Relaxed structures: TaIrAl

In TaIrAl, one Ir atom in 9 (next to 6 Al, 2 Ir and 3 Ta) was replaced by Mn, Ni or Pt. All runs used one cell of 27 atoms, in which the atoms and the lattice relaxed.

TaIrAl (P-62m), relaxed in HSE06:
{"group": "P-62m", "cell": {"a": 7.421, "c": 2.915}, "sites": [["Al", "3g", 0, 0.287, 0.5], ["Ir", "1a", 0, 0, 0], ["Ir", "2d", "1/3", "2/3", 0.5], ["Ta", "3f", 0, 0.6282, 0]]}

Mn substituting for Ir (next to 6 Al, 2 Ir and 3 Ta) in TaIrAl (P-62m), 1 in 9, relaxed in r2SCAN:
{"group": "P-62m", "cell": {"a": 7.396, "c": 8.779}, "sites": [["Al", "3g", 0, 0.712, 0.5], ["Al", "6i", 0, 0.7152, 0.162], ["Ir", "2d", "1/3", "2/3", 0.5], ["Ir", "2e", 0, 0, 0.3318], ["Ir", "4h", "1/3", "2/3", 0.1668], ["Mn", "1a", 0, 0, 0], ["Ta", "3f", 0, 0.365, 0], ["Ta", "6i", 0, 0.3707, 0.3302]]}

Mn substituting for Ir (next to 6 Al, 2 Ir and 3 Ta) in TaIrAl (P-62m), 1 in 9, relaxed in PBEsol:
{"group": "P-62m", "cell": {"a": 7.375, "c": 8.729}, "sites": [["Al", "3g", 0, 0.7109, 0.5], ["Al", "6i", 0, 0.7141, 0.1621], ["Ir", "2d", "1/3", "2/3", 0.5], ["Ir", "2e", 0, 0, 0.3322], ["Ir", "4h", "1/3", "2/3", 0.1668], ["Mn", "1a", 0, 0, 0], ["Ta", "3f", 0, 0.3643, 0], ["Ta", "6i", 0, 0.3701, 0.3305]]}

Mn substituting for Ir (next to 6 Al, 2 Ir and 3 Ta) in TaIrAl (P-62m), 1 in 9, relaxed in HSE06:
{"group": "P-62m", "cell": {"a": 7.381, "c": 8.771}, "sites": [["Al", "3g", 0, 0.7131, 0.5], ["Al", "6i", 0, 0.7175, 0.161], ["Ir", "2d", "1/3", "2/3", 0.5], ["Ir", "2e", 0, 0, 0.3324], ["Ir", "4h", "1/3", "2/3", 0.1666], ["Mn", "1a", 0, 0, 0], ["Ta", "3f", 0, 0.365, 0], ["Ta", "6i", 0, 0.3718, 0.3291]]}

Ni substituting for Ir (next to 6 Al, 2 Ir and 3 Ta) in TaIrAl (P-62m), 1 in 9, relaxed in r2SCAN:
{"group": "P-62m", "cell": {"a": 7.413, "c": 8.745}, "sites": [["Al", "3g", 0, 0.7119, 0.5], ["Al", "6i", 0, 0.7184, 0.162], ["Ir", "2d", "1/3", "2/3", 0.5], ["Ir", "2e", 0, 0, 0.3329], ["Ir", "4h", "1/3", "2/3", 0.1667], ["Ni", "1a", 0, 0, 0], ["Ta", "3f", 0, 0.3745, 0], ["Ta", "6i", 0, 0.3718, 0.3328]]}

Ni substituting for Ir (next to 6 Al, 2 Ir and 3 Ta) in TaIrAl (P-62m), 1 in 9, relaxed in PBEsol:
{"group": "P-62m", "cell": {"a": 7.393, "c": 8.693}, "sites": [["Al", "3g", 0, 0.711, 0.5], ["Al", "6i", 0, 0.7173, 0.162], ["Ir", "2d", "1/3", "2/3", 0.5], ["Ir", "2e", 0, 0, 0.3329], ["Ir", "4h", "1/3", "2/3", 0.1668], ["Ni", "1a", 0, 0, 0], ["Ta", "3f", 0, 0.3738, 0], ["Ta", "6i", 0, 0.3713, 0.3328]]}

Ni substituting for Ir (next to 6 Al, 2 Ir and 3 Ta) in TaIrAl (P-62m), 1 in 9, relaxed in HSE06:
{"group": "P-62m", "cell": {"a": 7.393, "c": 8.756}, "sites": [["Al", "3g", 0, 0.7129, 0.5], ["Al", "6i", 0, 0.7197, 0.1625], ["Ir", "2d", "1/3", "2/3", 0.5], ["Ir", "2e", 0, 0, 0.3329], ["Ir", "4h", "1/3", "2/3", 0.1663], ["Ni", "1a", 0, 0, 0], ["Ta", "3f", 0, 0.3755, 0], ["Ta", "6i", 0, 0.3719, 0.333]]}

Pt substituting for Ir (next to 6 Al, 2 Ir and 3 Ta) in TaIrAl (P-62m), 1 in 9, relaxed in r2SCAN:
{"group": "P-62m", "cell": {"a": 7.447, "c": 8.749}, "sites": [["Al", "3g", 0, 0.7106, 0.5], ["Al", "6i", 0, 0.7117, 0.1677], ["Ir", "2d", "1/3", "2/3", 0.5], ["Ir", "2e", 0, 0, 0.3352], ["Ir", "4h", "1/3", "2/3", 0.1667], ["Pt", "1a", 0, 0, 0], ["Ta", "3f", 0, 0.3761, 0], ["Ta", "6i", 0, 0.371, 0.3343]]}

Pt substituting for Ir (next to 6 Al, 2 Ir and 3 Ta) in TaIrAl (P-62m), 1 in 9, relaxed in PBEsol:
{"group": "P-62m", "cell": {"a": 7.426, "c": 8.7}, "sites": [["Al", "3g", 0, 0.7098, 0.5], ["Al", "6i", 0, 0.7108, 0.1676], ["Ir", "2d", "1/3", "2/3", 0.5], ["Ir", "2e", 0, 0, 0.3349], ["Ir", "4h", "1/3", "2/3", 0.1669], ["Pt", "1a", 0, 0, 0], ["Ta", "3f", 0, 0.3754, 0], ["Ta", "6i", 0, 0.3704, 0.3342]]}

Pt substituting for Ir (next to 6 Al, 2 Ir and 3 Ta) in TaIrAl (P-62m), 1 in 9, relaxed in HSE06:
{"group": "P-62m", "cell": {"a": 7.431, "c": 8.747}, "sites": [["Al", "3g", 0, 0.7111, 0.5], ["Al", "6i", 0, 0.7121, 0.168], ["Ir", "2d", "1/3", "2/3", 0.5], ["Ir", "2e", 0, 0, 0.3354], ["Ir", "4h", "1/3", "2/3", 0.1666], ["Pt", "1a", 0, 0, 0], ["Ta", "3f", 0, 0.3764, 0], ["Ta", "6i", 0, 0.371, 0.3346]]}
